Relaxed structures: Ca4GeSe5

One point defect at a time was put into Ca4GeSe5: Ge-on-Ca antisite; H interstitial; F interstitial. The perfect cell has 30 atoms. Its lattice was held, and the atoms relaxed.

Ca4GeSe5 (I4), relaxed in r2SCAN:
{"group": "I4", "cell": {"a": 9.331, "c": 5.915}, "sites": [["Ca", "8c", 0.1011, 0.6996, 0.0004], ["Ge", "2a", 0, 0, 0.5326], ["Se", "2a", 0, 0, 0.9648], ["Se", "8c", 0.0987, 0.7035, 0.5016]]}

A neutral Ge-on-Ca antisite in Ca4GeSe5 (I4), 30-atom cell, relaxed in r2SCAN:
30
Lattice="0 9.3315 0 9.3315 0 0 4.6657 -4.6657 -8.8732" pbc="T T T"
Ca 13.046 -1.914 -8.866
Se 8.435 2.652 -8.864
Se 12.099 0.89 -8.844
Ca 11.177 3.697 -8.845
Ge 9.363 0.174 -8.687
Se 9.341 0 -6.127
Ca 10.249 -2.829 -5.912
Se 3.738 -1.896 -5.898
Ca 6.541 -0.953 -5.924
Ca 12.13 0.964 -5.893
Se 5.595 1.87 -5.92
Ca 8.377 2.795 -5.917
Se 11.171 3.722 -5.903
Se 7.395 5.581 -5.882
Ge 4.795 4.756 -5.733
Se 4.685 4.684 -3.174
Ca 5.614 1.873 -2.962
Ca 1.868 3.72 -2.981
Se 6.578 -0.926 -2.945
Se 2.827 0.952 -2.862
Se 8.404 2.745 -2.931
Ca 7.474 5.594 -2.94
Se 10.252 6.536 -2.938
Ca 3.707 7.464 -2.944
Ge 9.198 -0.005 -2.724
Se 9.284 -0.016 -0.207
Ge 2.922 1.179 -0.157
Se 5.512 1.805 -0.005
Se 1.91 3.647 -0.018
Ca 0.937 6.56 0

A neutral Ge-on-Ca antisite in Ca4GeSe5 (I4), 30-atom cell, relaxed in PBEsol:
30
Lattice="0 9.2192 0 9.2192 0 0 4.6096 -4.6096 -8.7465" pbc="T T T"
Se 10.054 -2.729 -8.742
Ca 12.909 -1.855 -8.745
Se 6.524 -0.972 -8.74
Se 11.942 0.897 -8.739
Se 8.301 2.761 -8.74
Ge 9.204 0.022 -8.591
Se 9.216 0.001 -5.983
Se 7.315 5.512 -5.887
Ca 10.129 -2.77 -5.835
Se 3.696 -1.89 -5.825
Ca 6.452 -0.931 -5.833
Ca 11.98 0.924 -5.824
Se 5.51 1.884 -5.827
Ca 8.289 2.77 -5.838
Se 11.104 3.703 -5.826
Ge 4.622 4.617 -5.697
Se 4.616 4.611 -3.077
Se 6.503 -0.906 -2.906
Ca 5.53 1.842 -2.913
Se 8.314 2.721 -2.906
Ca 1.852 3.679 -2.911
Ca 7.374 5.534 -2.92
Se 10.124 6.495 -2.907
Ca 3.685 7.377 -2.906
Se 2.724 0.906 -2.849
Ge 9.243 0.009 -2.741
Se 9.259 0.014 -0.138
Ge 2.799 0.943 -0.003
Ca 0.93 6.459 0.001
Ca 6.451 8.297 0

A neutral H interstitial in Ca4GeSe5 (I4), 30-atom cell, spin-polarized, relaxed in r2SCAN:
{"group": "I4", "cell": {"a": 9.331, "c": 17.746}, "sites": [["Ca", "8c", 0.1, 0.2999, 0.3353], ["Ca", "8c", 0.1008, 0.2993, 0.6681], ["Ca", "8c", 0.1009, 0.3001, 0.0025], ["Ge", "2a", 0, 0, 0.1694], ["Ge", "2a", 0, 0, 0.4972], ["Ge", "2a", 0, 0, 0.8503], ["H", "2a", 0, 0, 0.7581], ["Se", "2a", 0, 0, 0.0167], ["Se", "2a", 0, 0, 0.3334], ["Se", "2a", 0, 0, 0.6464], ["Se", "8c", 0.0973, 0.2924, 0.8357], ["Se", "8c", 0.098, 0.2966, 0.1692], ["Se", "8c", 0.0984, 0.2963, 0.5012]]}

A neutral H interstitial in Ca4GeSe5 (I4), 30-atom cell, spin-polarized, relaxed in PBEsol:
{"group": "I4", "cell": {"a": 9.219, "c": 17.493}, "sites": [["Ca", "8c", 0.0996, 0.3004, 0.3355], ["Ca", "8c", 0.1003, 0.3004, 0.0025], ["Ca", "8c", 0.1004, 0.2996, 0.6683], ["Ge", "2a", 0, 0, 0.1706], ["Ge", "2a", 0, 0, 0.495], ["Ge", "2a", 0, 0, 0.8518], ["H", "2a", 0, 0, 0.7555], ["Se", "2a", 0, 0, 0.0149], ["Se", "2a", 0, 0, 0.3333], ["Se", "2a", 0, 0, 0.6477], ["Se", "8c", 0.0975, 0.2918, 0.8358], ["Se", "8c", 0.0977, 0.2956, 0.1693], ["Se", "8c", 0.0982, 0.2951, 0.5013]]}

A neutral F interstitial in Ca4GeSe5 (I4), 30-atom cell, spin-polarized, relaxed in r2SCAN:
31
Lattice="0 9.3315 0 9.3315 0 0 4.6657 -4.6657 -8.8732" pbc="T T T"
Ca 7.435 -3.694 -8.819
Se 6.529 -0.87 -8.777
Se 12.134 0.87 -8.777
Ca 11.228 3.694 -8.819
Ge 9.331 0 -8.657
Se 3.736 -2.302 -6.071
Se 9.331 0 -6.114
Se 5.596 2.302 -6.071
Ca 10.206 -2.836 -5.954
Ca 8.457 2.836 -5.954
Se 11.298 3.719 -5.857
Se 7.365 5.612 -5.857
Ca 6.419 -0.914 -5.8
Ca 12.244 0.914 -5.8
Ge 4.666 4.666 -5.599
F 4.666 0 -4.613
Ca 5.525 1.698 -3.076
Se 4.666 4.666 -3.139
Ca 3.807 7.633 -3.076
Se 8.357 2.744 -3.004
Se 10.306 6.588 -3.004
Ca 1.824 3.765 -2.894
Ca 7.508 5.567 -2.894
Se 6.725 -1.014 -2.81
Se 2.606 1.014 -2.81
Ge 9.331 0 -2.738
Se 9.331 0 -0.201
Ca 8.353 2.76 -0.088
Ca 0.978 6.572 -0.088
Se 5.547 1.88 -0.036
Se 3.784 7.452 -0.036

A neutral F interstitial in Ca4GeSe5 (I4), 30-atom cell, spin-polarized, relaxed in PBEsol:
31
Lattice="0 9.2192 0 9.2192 0 0 4.6096 -4.6096 -8.7465" pbc="T T T"
Ca 7.342 -3.659 -8.692
Se 6.469 -0.856 -8.655
Se 11.97 0.856 -8.655
Ca 11.096 3.659 -8.692
Ge 9.219 0 -8.577
Se 3.679 -2.254 -5.989
Se 9.219 0 -5.983
Se 5.54 2.254 -5.989
Ca 10.075 -2.794 -5.875
Ca 8.364 2.794 -5.875
Se 11.181 3.683 -5.772
Se 7.257 5.536 -5.772
Ca 6.35 -0.888 -5.721
Ca 12.088 0.888 -5.721
Ge 4.61 4.61 -5.539
F 4.61 0 -4.525
Ca 5.455 1.689 -3.03
Se 8.264 2.694 -2.968
Se 4.61 4.61 -3.034
Se 10.174 6.525 -2.968
Ca 3.764 7.53 -3.03
Ca 1.805 3.728 -2.853
Ca 7.415 5.491 -2.853
Se 6.661 -1.001 -2.769
Se 2.558 1.001 -2.769
Ge 9.219 0 -2.735
Se 9.219 0 -0.158
Ca 8.263 2.727 -0.09
Ca 0.957 6.492 -0.09
Se 5.475 1.874 -0.045
Se 3.744 7.345 -0.045
